Crystal record: AuCuNiSn (F-43m)

AuCuNiSn was derived from AgCuNiSn (F-43m; itself made from Ni3Sn by substitution) by replacing Ag by Au.

How was it computed?
We optimised the atoms and lattice with plane-wave PBEsol in VASP, keeping the symmetry. For comparison we relaxed it with the machine-learned potential PET-OMat-S.

Computing times, on virtual CPUs of a shared server
Method | k-points | One run
PBEsol (VASP) | 10×10×10 | 44 s on 1 CPU
TPSS (VASP) | 10×10×10 | 3.3 min on 1 CPU
PET-OMat-S | n/a | under 1 s on 1 CPU
One run is the wall time to compute the 4-atom cell from scratch, at fixed geometry with those k-points, plus any analysis of its bands, orbitals and charges, which differs between methods.

A machine-learned potential finds that this structure, once disturbed, distorts and gains at least 84 meV per atom. The density of states is a broadened average over interpolated bands, and can be 20% or more from the value at the Fermi level itself. The properties listed below are for a state with no moment on Ni. The Fermi velocity is from interpolated bands, which at times puts it 10 to 20% too low.

Where are the atoms?
The crystal is cubic (F-43m). Its primitive cell in fractional coordinates:
a, b, c = 4.402, 4.402, 4.402 Å; α, β, γ = 60°, 60°, 60°
Ni 0.5 0.5 0.5
Cu 0.75 0.75 0.75
Au 0.25 0.25 0.25
Sn 0 0 0

What does the calculation predict?
Property | Method and value
Formation energy (eV/atom) | PBEsol gives 0.048, PET-OMat-S gives 0.063
Volume per atom (Å³) | PBEsol gives 15.08, PET-OMat-S gives 15.77
Density of states at E_F (states/eV per atom) | PBEsol gives 0.46
Mean Fermi velocity (10⁵ m/s) | PBEsol gives 7.1

It has no band gap in PBEsol.

What is known of its stability?
At 0 K, PET-OMat-S finds it unstable against strain. In PBEsol it is unstable against its elements.